Relaxed structures: NaCaTeI

In NaCaTeI, every Ca atom was replaced by Sr or Cd. Each began in the structure of NaCaTeI, and the atoms and the lattice relaxed within its symmetry.

NaCaTeI (R3m), relaxed in PBEsol (VASP):
{"group": "R3m", "cell": {"a": 4.527, "c": 22.249}, "sites": [["Ca", "3a", 0, 0, 0.5212], ["I", "3a", 0, 0, 0.7654], ["Na", "3a", 0, 0, 0.001], ["Te", "3a", 0, 0, 0.2588]]}

NaCaTeI (R3m), relaxed in WC (Quantum ESPRESSO):
{"group": "R3m", "cell": {"a": 4.532, "c": 22.321}, "sites": [["Ca", "3a", 0, 0, 0.4788], ["I", "3a", 0, 0, 0.2343], ["Na", "3a", 0, 0, 0.999], ["Te", "3a", 0, 0, 0.7415]]}

NaSrTeI (R3m), relaxed in PBEsol (VASP):
{"group": "R3m", "cell": {"a": 4.694, "c": 22.461}, "sites": [["I", "3a", 0, 0, 0.7626], ["Na", "3a", 0, 0, 0.9997], ["Sr", "3a", 0, 0, 0.5208], ["Te", "3a", 0, 0, 0.2634]]}

NaSrTeI (R3m), relaxed in WC (Quantum ESPRESSO):
{"group": "R3m", "cell": {"a": 4.699, "c": 22.529}, "sites": [["I", "3a", 0, 0, 0.763], ["Na", "3a", 0, 0, 0.9997], ["Sr", "3a", 0, 0, 0.5207], ["Te", "3a", 0, 0, 0.263]]}

NaCdTeI (R3m), unstable to distortion according to a learned potential, relaxed in PBEsol (VASP):
{"group": "R3m", "cell": {"a": 4.427, "c": 21.935}, "sites": [["Cd", "3a", 0, 0, 0.4732], ["I", "3a", 0, 0, 0.2386], ["Na", "3a", 0, 0, 0.9905], ["Te", "3a", 0, 0, 0.7513]]}

NaCdTeI (R3m), unstable to distortion according to a learned potential, relaxed in WC (Quantum ESPRESSO):
{"group": "R3m", "cell": {"a": 4.435, "c": 22.017}, "sites": [["Cd", "3a", 0, 0, 0.4736], ["I", "3a", 0, 0, 0.2381], ["Na", "3a", 0, 0, 0.9904], ["Te", "3a", 0, 0, 0.7514]]}

NaSrTeI (R3m), held on the lattice of NaCaTeI, relaxed in r2SCAN (VASP):
{"group": "R3m", "cell": {"a": 4.58, "c": 22.491}, "sites": [["I", "3a", 0, 0, 0.7595], ["Na", "3a", 0, 0, 0.0017], ["Sr", "3a", 0, 0, 0.5201], ["Te", "3a", 0, 0, 0.2652]]}

NaSrTeI (R3m), held on the lattice of NaCaTeI, relaxed in PBEsol (VASP):
{"group": "R3m", "cell": {"a": 4.527, "c": 22.247}, "sites": [["I", "3a", 0, 0, 0.2404], ["Na", "3a", 0, 0, 0.9977], ["Sr", "3a", 0, 0, 0.4803], ["Te", "3a", 0, 0, 0.7351]]}

NaSrTeI (R3m), held on the lattice of NaCaTeI, relaxed in WC (Quantum ESPRESSO):
{"group": "R3m", "cell": {"a": 4.532, "c": 22.32}, "sites": [["I", "3a", 0, 0, 0.24], ["Na", "3a", 0, 0, 0.9977], ["Sr", "3a", 0, 0, 0.4803], ["Te", "3a", 0, 0, 0.7354]]}
